Crystal record: La3PuBr12 (P-6)

La3PuBr12 was modelled from PuCl3 (P63/m) by replacing Cl by Br, then replacing 75% of the Pu by La in an ordered pattern.

VASP relaxed the cell in PBEsol, with PBE PAW potentials (Br, La, Pu), a 450 eV cutoff, Gaussian smearing of 0.1 eV. A copy was also relaxed with the machine-learned potential PET-OMat-S.

Computing times, on virtual CPUs of a shared Intel Xeon server
Method | k-points | One run
PBEsol (VASP) | 4×4×4 | 3 min on 16 CPUs
r2SCAN (VASP) | 4×4×4 | 11 min on 6 CPUs
PET-OMat-S | n/a | under 1 s on 1 CPU
One run is the wall time to compute the 16-atom cell from scratch, at fixed geometry with those k-points, plus any analysis of its bands, orbitals and charges, which differs between methods.

PBEsol often misses the gap of magnetic compounds like this one. The formation energy's elemental references include the Br2 molecule. In compounds of U, Np and Pu the orbital moment opposes the spin and is usually the larger, so a spin moment doesn't compare with a measured moment. Spin-orbit coupling is left out of the properties listed below, though it is strong in a 5f shell. Energies that count from Pu use its fcc form with parallel spins, and not the stable α phase. PBEsol: Without a Hubbard U, the 5f levels lie too near the Fermi level, and PBEsol's volumes for magnetic 5f compounds are typically 4 to 5% below the measured ones. The spins were started parallel, and another order may lie lower.

Formation energy (eV/atom): PBEsol gives −2.081, PET-OMat-S gives −2.070
Spin moment per atom (μB): PBEsol gives 0.31
Volume per atom (Å³): PBEsol gives 29.73, PET-OMat-S gives 31.83
Bulk modulus (GPa): PET-OMat-S gives 26

The hybrid HSE06 in the program VASP has no result, as it failed a test of convergence.

At 0 K, PET-OMat-S finds no imaginary vibration at the zone centre. Its PBEsol energy of mixing from PuBr3 and LaBr3 in the P63/m structure is +8 meV/atom.

data_La3PuBr12
_symmetry_space_group_name_H-M 'P-6'
_symmetry_Int_Tables_number 174
_cell_length_a 7.885
_cell_length_b 7.885
_cell_length_c 8.834
_cell_angle_alpha 90
_cell_angle_beta 90
_cell_angle_gamma 120
loop_
_atom_site_label
_atom_site_fract_x
_atom_site_fract_y
_atom_site_fract_z
Br1 0.3876 0.0879 0.2544
Br2 0.2973 0.383 0
Br3 0.3039 0.3845 0.5
La1 0.3333 0.6667 0.2508
La2 0.6667 0.3333 0
Pu1 0.6667 0.3333 0.5